Relaxed structures: YSF

In YSF, every S atom was replaced by O, Se or Te. Each began in the structure of YSF, and the atoms and the lattice relaxed within its symmetry.

YSF (P63/mmc), unstable to distortion according to a learned potential, relaxed in HSE06 (VASP):
{"group": "P6_3/mmc", "cell": {"a": 4.037, "c": 16.749}, "sites": [["F", "2b", 0, 0, 0.25], ["F", "2d", "1/3", "2/3", 0.75], ["S", "4f", "1/3", "2/3", 0.0857], ["Y", "2a", 0, 0, 0], ["Y", "2c", "1/3", "2/3", 0.25]]}

YSF (P63/mmc), unstable to distortion according to a learned potential, relaxed in PBEsol (VASP):
{"group": "P6_3/mmc", "cell": {"a": 4.009, "c": 16.626}, "sites": [["F", "2b", 0, 0, 0.25], ["F", "2d", "1/3", "2/3", 0.75], ["S", "4f", "1/3", "2/3", 0.0859], ["Y", "2a", 0, 0, 0], ["Y", "2c", "1/3", "2/3", 0.25]]}

YSF (P63/mmc), unstable to distortion according to a learned potential, relaxed in r2SCAN (VASP):
{"group": "P6_3/mmc", "cell": {"a": 4.04, "c": 16.758}, "sites": [["F", "2b", 0, 0, 0.25], ["F", "2d", "1/3", "2/3", 0.75], ["S", "4f", "1/3", "2/3", 0.0861], ["Y", "2a", 0, 0, 0], ["Y", "2c", "1/3", "2/3", 0.25]]}

YSF (P63/mmc), unstable to distortion according to a learned potential, relaxed in LDA (SIESTA):
{"group": "P6_3/mmc", "cell": {"a": 3.971, "c": 16.494}, "sites": [["F", "2b", 0, 0, 0.25], ["F", "2d", "1/3", "2/3", 0.75], ["S", "4f", "1/3", "2/3", 0.0862], ["Y", "2a", 0, 0, 0], ["Y", "2c", "1/3", "2/3", 0.25]]}

YOF (P63/mmc), unstable to distortion according to a learned potential, relaxed in HSE06 (VASP):
{"group": "P6_3/mmc", "cell": {"a": 3.873, "c": 12.639}, "sites": [["F", "2b", 0, 0, 0.25], ["F", "2d", "1/3", "2/3", 0.75], ["O", "4f", "1/3", "2/3", 0.0739], ["Y", "2a", 0, 0, 0], ["Y", "2c", "1/3", "2/3", 0.25]]}

YOF (P63/mmc), unstable to distortion according to a learned potential, relaxed in PBEsol (VASP):
{"group": "P6_3/mmc", "cell": {"a": 3.863, "c": 12.526}, "sites": [["F", "2b", 0, 0, 0.25], ["F", "2d", "1/3", "2/3", 0.75], ["O", "4f", "1/3", "2/3", 0.073], ["Y", "2a", 0, 0, 0], ["Y", "2c", "1/3", "2/3", 0.25]]}

YOF (P63/mmc), unstable to distortion according to a learned potential, relaxed in r2SCAN (VASP):
{"group": "P6_3/mmc", "cell": {"a": 3.884, "c": 12.611}, "sites": [["F", "2b", 0, 0, 0.25], ["F", "2d", "1/3", "2/3", 0.75], ["O", "4f", "1/3", "2/3", 0.0734], ["Y", "2a", 0, 0, 0], ["Y", "2c", "1/3", "2/3", 0.25]]}

YSeF (P63/mmc), relaxed in HSE06 (VASP):
{"group": "P6_3/mmc", "cell": {"a": 4.08, "c": 17.792}, "sites": [["F", "2b", 0, 0, 0.25], ["F", "2d", "1/3", "2/3", 0.75], ["Se", "4f", "1/3", "2/3", 0.0886], ["Y", "2a", 0, 0, 0], ["Y", "2c", "1/3", "2/3", 0.25]]}

YSeF (P63/mmc), relaxed in PBEsol (VASP):
{"group": "P6_3/mmc", "cell": {"a": 4.046, "c": 17.688}, "sites": [["F", "2b", 0, 0, 0.25], ["F", "2d", "1/3", "2/3", 0.75], ["Se", "4f", "1/3", "2/3", 0.0891], ["Y", "2a", 0, 0, 0], ["Y", "2c", "1/3", "2/3", 0.25]]}

YSeF (P63/mmc), relaxed in r2SCAN (VASP):
{"group": "P6_3/mmc", "cell": {"a": 4.083, "c": 17.786}, "sites": [["F", "2b", 0, 0, 0.25], ["F", "2d", "1/3", "2/3", 0.75], ["Se", "4f", "1/3", "2/3", 0.089], ["Y", "2a", 0, 0, 0], ["Y", "2c", "1/3", "2/3", 0.25]]}

YTeF (P63/mmc), relaxed in PBEsol (VASP):
{"group": "P6_3/mmc", "cell": {"a": 4.112, "c": 19.515}, "sites": [["F", "2b", 0, 0, 0.25], ["F", "2d", "1/3", "2/3", 0.75], ["Te", "4f", "1/3", "2/3", 0.0937], ["Y", "2a", 0, 0, 0], ["Y", "2c", "1/3", "2/3", 0.25]]}

YTeF (P63/mmc), relaxed in r2SCAN (VASP):
{"group": "P6_3/mmc", "cell": {"a": 4.163, "c": 19.626}, "sites": [["F", "2b", 0, 0, 0.25], ["F", "2d", "1/3", "2/3", 0.75], ["Te", "4f", "1/3", "2/3", 0.0934], ["Y", "2a", 0, 0, 0], ["Y", "2c", "1/3", "2/3", 0.25]]}

YTeF (P63/mmc), relaxed in LDA (SIESTA):
{"group": "P6_3/mmc", "cell": {"a": 4.074, "c": 19.344}, "sites": [["F", "2b", 0, 0, 0.25], ["F", "2d", "1/3", "2/3", 0.75], ["Te", "4f", "1/3", "2/3", 0.094], ["Y", "2a", 0, 0, 0], ["Y", "2c", "1/3", "2/3", 0.25]]}

YSeF (P63/mmc), held on the lattice of YSF, relaxed in HSE06 (VASP):
{"group": "P6_3/mmc", "cell": {"a": 4.037, "c": 16.749}, "sites": [["F", "2b", 0, 0, 0.25], ["F", "2d", "1/3", "2/3", 0.75], ["Se", "4f", "1/3", "2/3", 0.0878], ["Y", "2a", 0, 0, 0], ["Y", "2c", "1/3", "2/3", 0.25]]}

YSeF (P63/mmc), held on the lattice of YSF, relaxed in PBEsol (VASP):
{"group": "P6_3/mmc", "cell": {"a": 4.009, "c": 16.626}, "sites": [["F", "2b", 0, 0, 0.25], ["F", "2d", "1/3", "2/3", 0.75], ["Se", "4f", "1/3", "2/3", 0.088], ["Y", "2a", 0, 0, 0], ["Y", "2c", "1/3", "2/3", 0.25]]}

YSeF (P63/mmc), held on the lattice of YSF, relaxed in r2SCAN (VASP):
{"group": "P6_3/mmc", "cell": {"a": 4.04, "c": 16.759}, "sites": [["F", "2b", 0, 0, 0.25], ["F", "2d", "1/3", "2/3", 0.75], ["Se", "4f", "1/3", "2/3", 0.0881], ["Y", "2a", 0, 0, 0], ["Y", "2c", "1/3", "2/3", 0.25]]}
